Relaxed structures: CuSnO2

A uniaxial stress strained a sheet of CuSnO2 in its plane, at right angles to a shortest lattice vector. Positive strain is tensile. The atoms and the rest of the lattice relaxed, so that the only stress is the imposed one.

A sheet of CuSnO2, -0.8% uniaxial strain in its plane, at right angles to a shortest lattice vector, relaxed in PBEsol (GPAW):
4
Lattice="0 3.8041 0 -3.7591 0 0 0 0 14.5391" pbc="T T F"
Cu 0 0 6.501
O 0 1.902 6.838
O -1.88 0 6.861
Sn -1.88 1.902 8.034

A sheet of CuSnO2, +0.8% uniaxial strain in its plane, at right angles to a shortest lattice vector, relaxed in PBEsol (GPAW):
4
Lattice="0 3.7756 0 -3.8197 0 0 0 0 14.5391" pbc="T T F"
Cu 0 0 6.509
O -1.91 0 6.839
O 0 1.888 6.86
Sn -1.91 1.888 8.026

A sheet of CuSnO2, +1.6% uniaxial strain in its plane, at right angles to a shortest lattice vector, relaxed in PBEsol (GPAW):
4
Lattice="0 3.7624 0 -3.85 0 0 0 0 14.5391" pbc="T T F"
Cu 0 0 6.513
O -1.925 0 6.829
O 0 1.881 6.87
Sn -1.925 1.881 8.022

A sheet of CuSnO2, +1.6% uniaxial strain in its plane, at right angles to a shortest lattice vector, other dimensions held, relaxed in PBEsol (GPAW):
4
Lattice="0 3.7894 0 -3.85 0 0 0 0 14.5391" pbc="T T F"
Cu 0 0 6.52
O -1.925 0 6.836
O 0 1.895 6.864
Sn -1.925 1.895 8.015
